Relaxed structures: In4NP2As

In In4NP2As, every In atom was replaced by Al or Ga. Each began in the structure of In4NP2As, and the atoms and the lattice relaxed within its symmetry.

In4NP2As (Pmm2), relaxed in PBEsol (VASP):
{"group": "Pmm2", "cell": {"a": 4.02, "b": 8.146, "c": 5.643}, "sites": [["As", "1a", 0, 0, 0.2469], ["In", "1c", 0.5, 0, 0.5364], ["In", "1d", 0.5, 0.5, 0.4396], ["In", "2g", 0, 0.284, 0.0176], ["N", "1b", 0, 0.5, 0.2472], ["P", "2h", 0.5, 0.271, 0.7473]]}

In4NP2As (Pmm2), relaxed in mBEEF (VASP):
{"group": "Pmm2", "cell": {"a": 4.053, "b": 8.175, "c": 5.676}, "sites": [["As", "1a", 0, 0, 0.2484], ["In", "1c", 0.5, 0, 0.532], ["In", "1d", 0.5, 0.5, 0.4427], ["In", "2g", 0, 0.2838, 0.0166], ["N", "1b", 0, 0.5, 0.2467], ["P", "2h", 0.5, 0.2695, 0.7485]]}

In4NP2As (Pmm2), relaxed in LDA (SIESTA):
{"group": "Pmm2", "cell": {"a": 4.008, "b": 8.117, "c": 5.621}, "sites": [["As", "1a", 0, 0, 0.2463], ["In", "1c", 0.5, 0, 0.5353], ["In", "1d", 0.5, 0.5, 0.4405], ["In", "2g", 0, 0.284, 0.0175], ["N", "1b", 0, 0.5, 0.2481], ["P", "2h", 0.5, 0.2708, 0.7475]]}

Al4NP2As (Pmm2), relaxed in r2SCAN (VASP):
{"group": "Pmm2", "cell": {"a": 3.697, "b": 7.522, "c": 5.152}, "sites": [["Al", "1c", 0.5, 0, 0.5383], ["Al", "1d", 0.5, 0.5, 0.4312], ["Al", "2g", 0, 0.2924, 0.0238], ["As", "1a", 0, 0, 0.245], ["N", "1b", 0, 0.5, 0.2421], ["P", "2h", 0.5, 0.2737, 0.7479]]}

Al4NP2As (Pmm2), relaxed in PBEsol (VASP):
{"group": "Pmm2", "cell": {"a": 3.688, "b": 7.538, "c": 5.142}, "sites": [["Al", "1c", 0.5, 0, 0.542], ["Al", "1d", 0.5, 0.5, 0.4272], ["Al", "2g", 0, 0.2932, 0.0248], ["As", "1a", 0, 0, 0.2432], ["N", "1b", 0, 0.5, 0.244], ["P", "2h", 0.5, 0.2752, 0.747]]}

Al4NP2As (Pmm2), relaxed in mBEEF (VASP):
{"group": "Pmm2", "cell": {"a": 3.691, "b": 7.495, "c": 5.153}, "sites": [["Al", "1c", 0.5, 0, 0.5375], ["Al", "1d", 0.5, 0.5, 0.4325], ["Al", "2g", 0, 0.2922, 0.0231], ["As", "1a", 0, 0, 0.2462], ["N", "1b", 0, 0.5, 0.2414], ["P", "2h", 0.5, 0.2733, 0.7481]]}

Al4NP2As (Pmm2), relaxed in LDA (SIESTA):
{"group": "Pmm2", "cell": {"a": 3.672, "b": 7.495, "c": 5.126}, "sites": [["Al", "1c", 0.5, 0, 0.5416], ["Al", "1d", 0.5, 0.5, 0.4281], ["Al", "2g", 0, 0.2927, 0.0242], ["As", "1a", 0, 0, 0.2437], ["N", "1b", 0, 0.5, 0.2439], ["P", "2h", 0.5, 0.2752, 0.7472]]}

Ga4NP2As (Pmm2), relaxed in r2SCAN (VASP):
{"group": "Pmm2", "cell": {"a": 3.727, "b": 7.525, "c": 5.208}, "sites": [["As", "1a", 0, 0, 0.2484], ["Ga", "1c", 0.5, 0, 0.5346], ["Ga", "1d", 0.5, 0.5, 0.4416], ["Ga", "2g", 0, 0.2878, 0.0176], ["N", "1b", 0, 0.5, 0.244], ["P", "2h", 0.5, 0.27, 0.7482]]}

Ga4NP2As (Pmm2), relaxed in PBEsol (VASP):
{"group": "Pmm2", "cell": {"a": 3.717, "b": 7.511, "c": 5.195}, "sites": [["As", "1a", 0, 0, 0.2475], ["Ga", "1c", 0.5, 0, 0.5365], ["Ga", "1d", 0.5, 0.5, 0.4394], ["Ga", "2g", 0, 0.2887, 0.018], ["N", "1b", 0, 0.5, 0.2446], ["P", "2h", 0.5, 0.2709, 0.748]]}

Ga4NP2As (Pmm2), relaxed in LDA (SIESTA):
{"group": "Pmm2", "cell": {"a": 3.702, "b": 7.48, "c": 5.179}, "sites": [["As", "1a", 0, 0, 0.2475], ["Ga", "1c", 0.5, 0, 0.5369], ["Ga", "1d", 0.5, 0.5, 0.439], ["Ga", "2g", 0, 0.2885, 0.0178], ["N", "1b", 0, 0.5, 0.2451], ["P", "2h", 0.5, 0.2712, 0.748]]}
